Relaxed structures: HFeOSe

Biaxial strain was applied to HFeOSe in the (010) plane. Positive strain is tensile. Indices refer to the conventional cell of the ordered crystal (Pm). The atoms and the rest of the lattice relaxed, so that the only stress is the imposed one.

HFeOSe (Pm), spin-polarized, relaxed in PBEsol (VASP) (doubtful: two programs disagree under PBEsol):
{"group": "Pm", "cell": {"a": 5.724, "b": 2.979, "c": 5.994, "beta": 96.19}, "sites": [["Fe", "1a", 0.9647, 0, 0.7118], ["Fe", "1b", 0.5442, 0.5, 0.3693], ["H", "1a", 0.4521, 0, 0.9304], ["H", "1b", 0.1415, 0.5, 0.0378], ["O", "1b", 0.1394, 0.5, 0.8727], ["O", "1b", 0.7855, 0.5, 0.5922], ["Se", "1a", 0.2278, 0, 0.4068], ["Se", "1a", 0.6811, 0, 0.0791]]}

HFeOSe (Pm), -1% biaxial strain in the (010) plane, spin-polarized, relaxed in r2SCAN (VASP):
{"group": "Pm", "cell": {"a": 5.853, "b": 3.129, "c": 6.009, "beta": 96.18}, "sites": [["Fe", "1a", 0.9682, 0, 0.7114], ["Fe", "1b", 0.5472, 0.5, 0.3658], ["H", "1a", 0.4554, 0, 0.9258], ["H", "1b", 0.1359, 0.5, 0.0441], ["O", "1b", 0.1267, 0.5, 0.8819], ["O", "1b", 0.7871, 0.5, 0.5833], ["Se", "1a", 0.2392, 0, 0.4182], ["Se", "1a", 0.6766, 0, 0.0695]]}

HFeOSe (Pm), -1% biaxial strain in the (010) plane, spin-polarized, relaxed in PBEsol (VASP):
{"group": "Pm", "cell": {"a": 5.667, "b": 2.988, "c": 5.935, "beta": 96.19}, "sites": [["Fe", "1a", 0.9629, 0, 0.7152], ["Fe", "1b", 0.5432, 0.5, 0.3673], ["H", "1a", 0.4511, 0, 0.9256], ["H", "1b", 0.1448, 0.5, 0.0412], ["O", "1b", 0.1419, 0.5, 0.8742], ["O", "1b", 0.7846, 0.5, 0.5942], ["Se", "1a", 0.226, 0, 0.4057], ["Se", "1a", 0.6819, 0, 0.0767]]}

HFeOSe (Pm), -2% biaxial strain in the (010) plane, spin-polarized, relaxed in r2SCAN (VASP):
{"group": "Pm", "cell": {"a": 5.794, "b": 3.148, "c": 5.948, "beta": 96.18}, "sites": [["Fe", "1a", 0.9668, 0, 0.715], ["Fe", "1b", 0.5461, 0.5, 0.3634], ["H", "1a", 0.4554, 0, 0.9209], ["H", "1b", 0.1374, 0.5, 0.0476], ["O", "1b", 0.1295, 0.5, 0.8837], ["O", "1b", 0.7858, 0.5, 0.5849], ["Se", "1a", 0.2374, 0, 0.4169], ["Se", "1a", 0.678, 0, 0.0675]]}

HFeOSe (Pm), -2% biaxial strain in the (010) plane, spin-polarized, relaxed in PBEsol (VASP):
{"group": "Pm", "cell": {"a": 5.61, "b": 2.997, "c": 5.875, "beta": 96.19}, "sites": [["Fe", "1a", 0.9615, 0, 0.7182], ["Fe", "1b", 0.5422, 0.5, 0.3654], ["H", "1a", 0.45, 0, 0.9209], ["H", "1b", 0.1477, 0.5, 0.0444], ["O", "1b", 0.1443, 0.5, 0.8755], ["O", "1b", 0.7838, 0.5, 0.5961], ["Se", "1a", 0.2244, 0, 0.4048], ["Se", "1a", 0.6824, 0, 0.0747]]}

HFeOSe (Pm), -3% biaxial strain in the (010) plane, spin-polarized, relaxed in r2SCAN (VASP) (doubtful: two programs disagree under PBEsol):
{"group": "Pm", "cell": {"a": 5.735, "b": 3.167, "c": 5.887, "beta": 96.18}, "sites": [["Fe", "1a", 0.9658, 0, 0.7181], ["Fe", "1b", 0.5448, 0.5, 0.3611], ["H", "1a", 0.4555, 0, 0.9159], ["H", "1b", 0.1386, 0.5, 0.0512], ["O", "1b", 0.132, 0.5, 0.8857], ["O", "1b", 0.7847, 0.5, 0.5863], ["Se", "1a", 0.2357, 0, 0.4159], ["Se", "1a", 0.6791, 0, 0.0658]]}

HFeOSe (Pm), -3% biaxial strain in the (010) plane, spin-polarized, relaxed in PBEsol (VASP) (doubtful: two programs disagree under PBEsol):
{"group": "Pm", "cell": {"a": 5.553, "b": 3.008, "c": 5.815, "beta": 96.19}, "sites": [["Fe", "1a", 0.9602, 0, 0.7209], ["Fe", "1b", 0.5411, 0.5, 0.3635], ["H", "1a", 0.4488, 0, 0.9164], ["H", "1b", 0.1504, 0.5, 0.0473], ["O", "1b", 0.1467, 0.5, 0.8766], ["O", "1b", 0.7833, 0.5, 0.5979], ["Se", "1a", 0.2231, 0, 0.404], ["Se", "1a", 0.6827, 0, 0.0732]]}

HFeOSe (Pm), -3% biaxial strain in the (010) plane, other dimensions held, spin-polarized, relaxed in r2SCAN (VASP):
{"group": "Pm", "cell": {"a": 5.735, "b": 3.114, "c": 5.887, "beta": 96.18}, "sites": [["Fe", "1a", 0.9668, 0, 0.7179], ["Fe", "1b", 0.5439, 0.5, 0.3619], ["H", "1a", 0.4558, 0, 0.9153], ["H", "1b", 0.1404, 0.5, 0.0517], ["O", "1b", 0.1358, 0.5, 0.8863], ["O", "1b", 0.7825, 0.5, 0.5883], ["Se", "1a", 0.2316, 0, 0.4135], ["Se", "1a", 0.6796, 0, 0.0651]]}

HFeOSe (Pm), -3% biaxial strain in the (010) plane, other dimensions held, spin-polarized, relaxed in PBEsol (VASP):
{"group": "Pm", "cell": {"a": 5.553, "b": 2.978, "c": 5.815, "beta": 96.19}, "sites": [["Fe", "1a", 0.9597, 0, 0.7217], ["Fe", "1b", 0.5404, 0.5, 0.364], ["H", "1a", 0.4496, 0, 0.9164], ["H", "1b", 0.1512, 0.5, 0.0467], ["O", "1b", 0.1483, 0.5, 0.8759], ["O", "1b", 0.7827, 0.5, 0.5991], ["Se", "1a", 0.2214, 0, 0.4024], ["Se", "1a", 0.6831, 0, 0.0738]]}
